Relaxed structures: Ba2BiTaO6

In Ba2BiTaO6, every Bi atom was replaced by Fe or La. Each began in the structure of Ba2BiTaO6, and the atoms and the lattice relaxed within its symmetry.

Ba2FeTaO6 (Fm-3m), spin-polarized, relaxed in PBEsol (VASP):
{"group": "Fm-3m", "cell": {"a": 8.102}, "sites": [["Ba", "8c", 0.25, 0.25, 0.25], ["Fe", "4a", 0, 0, 0], ["O", "24e", 0, 0, 0.2533], ["Ta", "4b", 0, 0, 0.5]]}

Ba2LaTaO6 (R-3), relaxed in PBEsol (VASP):
{"group": "R-3", "cell": {"a": 6.136, "c": 14.718}, "sites": [["Ba", "6c", 0, 0, 0.2527], ["La", "3a", 0, 0, 0], ["O", "18f", 0.0327, 0.4565, 0.2449], ["Ta", "3b", 0, 0, 0.5]]}
